Relaxed structures: SnSi3

Shear strain was applied to SnSi3 between [11-20] and [0001]. The strain is the decrease of the right angle between them, in hundredths of a radian. Only the atoms relaxed in the strained cells.

SnSi3 (P3m1), unstable to distortion according to a learned potential, relaxed in r2SCAN (VASP):
{"group": "P3m1", "cell": {"a": 4.004, "c": 26.863}, "sites": [["Si", "1a", 0, 0, 0.1233], ["Si", "1a", 0, 0, 0.5009], ["Si", "1a", 0, 0, 0.6434], ["Si", "1a", 0, 0, 0.732], ["Si", "1a", 0, 0, 0.8934], ["Si", "1a", 0, 0, 0.9812], ["Si", "1c", "2/3", "1/3", 0.0084], ["Si", "1c", "2/3", "1/3", 0.0969], ["Si", "1c", "2/3", "1/3", 0.3666], ["Si", "1c", "2/3", "1/3", 0.5276], ["Si", "1c", "2/3", "1/3", 0.6162], ["Si", "1c", "2/3", "1/3", 0.7591], ["Sn", "1a", 0, 0, 0.2195], ["Sn", "1a", 0, 0, 0.4038], ["Sn", "1c", "2/3", "1/3", 0.2715], ["Sn", "1c", "2/3", "1/3", 0.856]]}

SnSi3 (P3m1), unstable to distortion according to a learned potential, relaxed in PBEsol (VASP):
{"group": "P3m1", "cell": {"a": 3.991, "c": 26.792}, "sites": [["Si", "1a", 0, 0, 0.1216], ["Si", "1a", 0, 0, 0.5021], ["Si", "1a", 0, 0, 0.6433], ["Si", "1a", 0, 0, 0.7319], ["Si", "1a", 0, 0, 0.8937], ["Si", "1a", 0, 0, 0.9816], ["Si", "1c", "2/3", "1/3", 0.008], ["Si", "1c", "2/3", "1/3", 0.0964], ["Si", "1c", "2/3", "1/3", 0.3672], ["Si", "1c", "2/3", "1/3", 0.5282], ["Si", "1c", "2/3", "1/3", 0.6168], ["Si", "1c", "2/3", "1/3", 0.7586], ["Sn", "1a", 0, 0, 0.218], ["Sn", "1a", 0, 0, 0.405], ["Sn", "1c", "2/3", "1/3", 0.2721], ["Sn", "1c", "2/3", "1/3", 0.8555]]}

SnSi3 (P3m1), +1.5% shear strain between [11-20] and [0001], relaxed in r2SCAN (VASP):
16
Lattice="2.002 0.015 3.4676 2.002 0.015 -3.4676 0.2017 26.8636 0" pbc="T T T"
Si 4.005 3.342 0
Sn 0.05 5.895 0
Sn 0.092 10.849 0
Si 0.12 13.458 0
Si 0.132 17.285 0
Si 4.15 19.695 0
Si 4.176 24.031 0
Si 4.199 26.388 0
Si 1.995 0.241 1.156
Si 2.003 2.619 1.156
Sn 2.047 7.309 1.156
Si 2.098 9.864 1.156
Si 2.121 14.19 1.156
Si 2.135 16.569 1.156
Si 2.147 20.406 1.156
Sn 2.177 23.01 1.156

SnSi3 (P3m1), +1.5% shear strain between [11-20] and [0001], relaxed in PBEsol (VASP):
16
Lattice="1.9951 0.015 3.4556 1.9951 0.015 -3.4556 0.201 26.7917 0" pbc="T T T"
Si 3.983 3.287 0.001
Sn 0.047 5.84 0.001
Sn 0.096 10.852 -0.001
Si 0.126 13.453 -0.001
Si 0.136 17.234 -0.001
Si 0.147 19.61 -0.001
Si 4.158 23.973 0
Si 4.18 26.327 0.001
Si 1.982 0.228 1.153
Si 1.989 2.598 1.153
Sn 2.038 7.306 1.153
Si 2.096 9.855 1.152
Si 2.12 14.166 1.151
Si 2.133 16.539 1.151
Si 2.141 20.34 1.151
Sn 2.167 22.935 1.152

SnSi3 (P3m1), +3% shear strain between [11-20] and [0001], relaxed in r2SCAN (VASP):
16
Lattice="2.002 0.03 3.4676 2.002 0.03 -3.4676 0.4033 26.8636 0" pbc="T T T"
Si 4.006 3.371 -0.001
Sn 0.104 5.894 -0.002
Sn 0.184 10.85 0
Si 0.238 13.458 0
Si 0.263 17.285 0.001
Si 4.294 19.725 0
Si 4.347 24.061 0
Si 4.394 26.418 -0.001
Si 1.987 0.256 1.156
Si 2.005 2.633 1.155
Sn 2.097 7.325 1.154
Si 2.193 9.879 1.157
Si 2.239 14.205 1.157
Si 2.267 16.584 1.157
Si 2.29 20.421 1.157
Sn 2.351 23.025 1.157

SnSi3 (P3m1), +3% shear strain between [11-20] and [0001], relaxed in PBEsol (VASP):
16
Lattice="1.9951 0.0299 3.4556 1.9951 0.0299 -3.4556 0.4019 26.7917 0" pbc="T T T"
Si 3.982 3.317 0
Sn 0.102 5.839 -0.002
Sn 0.189 10.853 0.001
Si 0.245 13.453 0
Si 0.266 17.235 0
Si 4.28 19.67 0.001
Si 4.328 24.003 -0.001
Si 4.376 26.357 0
Si 1.976 0.243 1.152
Si 1.989 2.613 1.152
Sn 2.089 7.321 1.151
Si 2.192 9.869 1.153
Si 2.237 14.181 1.152
Si 2.264 16.554 1.152
Si 2.282 20.355 1.153
Sn 2.341 22.95 1.151

SnSi3 (P3m1), +4.5% shear strain between [11-20] and [0001], relaxed in r2SCAN (VASP):
16
Lattice="2.002 0.045 3.4676 2.002 0.045 -3.4676 0.605 26.8636 0" pbc="T T T"
Si 4.005 3.401 -0.003
Sn 0.154 5.892 -0.003
Sn 0.278 10.85 0.002
Si 0.359 13.458 0
Si 0.397 17.285 0.001
Si 4.44 19.755 0.001
Si 4.518 24.091 0
Si 4.586 26.447 -0.001
Si 1.977 0.27 1.156
Si 2.004 2.648 1.154
Sn 2.143 7.341 1.154
Si 2.29 9.894 1.159
Si 2.359 14.221 1.157
Si 2.401 16.599 1.157
Si 2.435 20.436 1.157
Sn 2.526 23.04 1.156

SnSi3 (P3m1), +4.5% shear strain between [11-20] and [0001], relaxed in PBEsol (VASP):
16
Lattice="1.9951 0.0449 3.4556 1.9951 0.0449 -3.4556 0.6029 26.7917 0" pbc="T T T"
Si 3.975 3.346 -0.002
Sn 0.154 5.837 -0.005
Sn 0.287 10.854 0.002
Si 0.368 13.454 0
Si 0.398 17.235 0.001
Si 4.425 19.7 0.001
Si 4.494 24.032 0
Si 4.567 26.385 0
Sn 2.136 7.339 1.149
Si 1.964 0.257 1.152
Si 1.984 2.626 1.152
Si 2.296 9.885 1.154
Si 2.359 14.197 1.153
Si 2.399 16.57 1.153
Si 2.425 20.369 1.153
Sn 2.511 22.964 1.152
